Relaxed structures: SnSi3

One point defect at a time was put into SnSi3: Si vacancy (site 6 of 6); Sn vacancy (site 2 of 2). The perfect cell has 32 atoms. Its lattice was held, and the atoms relaxed.

A neutral Si vacancy (site 6 of 6) in SnSi3 (P3m1), 32-atom cell, relaxed in r2SCAN:
{"group": "P3m1", "cell": {"a": 8.057, "c": 13.391}, "sites": [["Si", "1a", 0, 0, 0.5405], ["Si", "1a", 0, 0, 0.7179], ["Si", "1b", "1/3", "2/3", 0.4841], ["Si", "1b", "1/3", "2/3", 0.7734], ["Si", "1b", "1/3", "2/3", 0.9498], ["Si", "3d", 0.0004, 0.5002, 0.7178], ["Si", "3d", 0.3183, 0.1592, 0.9507], ["Si", "3d", 0.3323, 0.1662, 0.774], ["Si", "3d", 0.3328, 0.1664, 0.484], ["Si", "3d", 0.5, 0, 0.5387], ["Si", "3d", 0.5019, 0.0038, 0.217], ["Sn", "1a", 0, 0, 0.0522], ["Sn", "1b", "1/3", "2/3", 0.2877], ["Sn", "3d", 0.3038, 0.1519, 0.2869], ["Sn", "3d", 0.5022, 0.0043, 0.0232]]}

A neutral Si vacancy (site 6 of 6) in SnSi3 (P3m1), 32-atom cell, relaxed in PBEsol:
{"group": "P3m1", "cell": {"a": 8.03, "c": 13.331}, "sites": [["Si", "1a", 0, 0, 0.5401], ["Si", "1a", 0, 0, 0.7179], ["Si", "1b", "1/3", "2/3", 0.4835], ["Si", "1b", "1/3", "2/3", 0.7727], ["Si", "1b", "1/3", "2/3", 0.9499], ["Si", "3d", 0.0001, 0.5, 0.7177], ["Si", "3d", 0.3148, 0.1574, 0.9513], ["Si", "3d", 0.332, 0.166, 0.7738], ["Si", "3d", 0.3321, 0.166, 0.483], ["Si", "3d", 0.5002, 0.0003, 0.5375], ["Si", "3d", 0.5038, 0.0076, 0.2184], ["Sn", "1a", 0, 0, 0.0589], ["Sn", "1b", "1/3", "2/3", 0.2865], ["Sn", "3d", 0.2912, 0.1456, 0.2851], ["Sn", "3d", 0.5027, 0.0053, 0.0242]]}
